Relaxed structures: CuInS2

The amount of Li in CuInS2 was varied, by putting it in place of one In atom in cells of 32 and 16 atoms. In each cell the atoms and the lattice relaxed.

Li substituting for In in CuInS2 (I-42d), 12.5% Li, relaxed in r2SCAN:
{"group": "I-4", "cell": {"a": 7.763, "c": 22.191}, "sites": [["Cu", "4e", 0, 0, 0.2496], ["Cu", "4f", 0, 0.5, 0.5031], ["Cu", "8g", 0.2455, 0.2532, 0.8757], ["In", "2b", 0, 0, 0.5], ["In", "2c", 0, 0.5, 0.25], ["In", "2d", 0, 0.5, 0.75], ["In", "8g", 0.2377, 0.751, 0.8787], ["Li", "2a", 0, 0, 0], ["S", "8g", 0.0112, 0.7657, 0.6874], ["S", "8g", 0.013, 0.2653, 0.4372], ["S", "8g", 0.015, 0.7644, 0.1868], ["S", "8g", 0.0205, 0.2581, 0.9401]]}

Li substituting for In in CuInS2 (I-42d), 12.5% Li, relaxed in PBEsol:
{"group": "I-4", "cell": {"a": 7.707, "c": 22.0}, "sites": [["Cu", "4e", 0, 0, 0.2497], ["Cu", "4f", 0, 0.5, 0.5025], ["Cu", "8g", 0.2463, 0.253, 0.8758], ["In", "2b", 0, 0, 0.5], ["In", "2c", 0, 0.5, 0.25], ["In", "2d", 0, 0.5, 0.75], ["In", "8g", 0.2374, 0.7508, 0.8787], ["Li", "2a", 0, 0, 0], ["S", "8g", 0.0135, 0.7677, 0.6872], ["S", "8g", 0.0151, 0.2676, 0.4372], ["S", "8g", 0.0172, 0.7667, 0.1868], ["S", "8g", 0.0225, 0.259, 0.9406]]}

Li substituting for In in CuInS2 (I-42d), 25% Li, relaxed in r2SCAN:
16
Lattice="-2.7286 -2.7383 -5.5309 -2.7286 -2.7383 5.5309 -5.4325 5.4521 0" pbc="T T T"
S -3.944 -1.341 -4.155
S -6.966 1.413 -4.104
In -5.451 -2.744 -2.759
Cu -2.722 -0.006 -2.703
S -6.824 -1.218 -1.362
S -1.314 -1.22 -1.428
S -9.511 1.181 -1.362
S -4.131 1.208 -1.428
Cu -5.411 0.037 0.006
In -8.024 2.703 -0.009
In -2.854 2.737 -0.009
Cu -5.466 5.403 0.006
S -4.229 -1.409 1.376
S -6.64 1.288 1.427
Li -8.167 -0.018 2.747
Cu -5.439 2.72 2.694

Li substituting for In in CuInS2 (I-42d), 25% Li, relaxed in PBEsol:
16
Lattice="-2.7095 -2.7187 -5.481 -2.7095 -2.7187 5.481 -5.3916 5.4101 0" pbc="T T T"
S -3.893 -1.332 -4.12
S -6.93 1.408 -4.056
In -5.412 -2.726 -2.734
Cu -2.703 -0.007 -2.691
S -1.297 -1.198 -1.425
S -4.108 1.185 -1.425
S -6.775 -1.186 -1.346
S -9.441 1.145 -1.346
Cu -5.373 0.027 0.005
In -7.961 2.682 -0.009
In -2.836 2.714 -0.009
Cu -5.424 5.369 0.005
S -4.222 -1.4 1.361
S -6.577 1.27 1.425
Li -8.108 -0.02 2.72
Cu -5.398 2.698 2.682
